YScB4 (Pmma)

YScB4 was derived from ScB2 (P6/mmm) by making a 2 + 2 superlattice of Sc and Y (10-10) planes.

Method
Structure relaxed by r2SCAN in a DFT program. Relaxed separately: PBEsol.

Computing times, on virtual CPUs of a shared AMD EPYC server
Method | k-points | One run
r2SCAN | 10×9×3 | 39 s on 1 CPU
PBEsol | 10×9×3 | 30 s on 1 CPU
HSE06 | 10×9×3 | 46 s on 4 CPUs
One run is the wall time to compute the 12-atom cell from scratch, at fixed geometry with those k-points, plus any analysis of its bands, orbitals and charges, which differs between methods.

The resistivity is only the part that phonons cause in a perfect, ordered crystal, by the Boltzmann equation with harmonic phonons and no thermal expansion. In tests, half of 74 compounds measured 1.1 to 2 times r2SCAN's value, or 1.2 to 2.1 times PBEsol's, in part from their defects. A quarter measured more, carbides often several times as much, and a few about a third less than was computed. The mean over directions is the inverse of the mean conductivity, and is near a polycrystal's value.

Structure
The crystal is orthorhombic (Pmma). Its primitive cell in POSCAR format:
YScB4
1.0
3.2188 0 0
0 3.7061 0
0 0 11.2103
B Y Sc
8 2 2
Direct
0.5 0.5 0.0841
0.5 0.5 0.5842
0 0.5 0.3429
0 0.5 0.8257
0 0.5 0.1659
0 0.5 0.6658
0.5 0.5 0.4243
0.5 0.5 0.9071
0 0 0.9948
0.5 0 0.2552
0 0 0.5051
0.5 0 0.7449

Properties
Formation energy (eV/atom): r2SCAN gives −0.745, PBEsol gives −0.729
Volume per atom (Å³): r2SCAN gives 11.14, PBEsol gives 10.87
Resistivity from phonons at 300 K (mean over directions), in μΩ cm: r2SCAN gives 14.2, PBEsol gives 12.5
Bulk modulus (GPa): PBEsol gives 184

It has no band gap in r2SCAN, and the states at the Fermi level are mainly Sc d, Y d and B p. It has none in HSE06 either.

Stability
At 0 K, r2SCAN finds no imaginary vibration in a supercell of 384 atoms.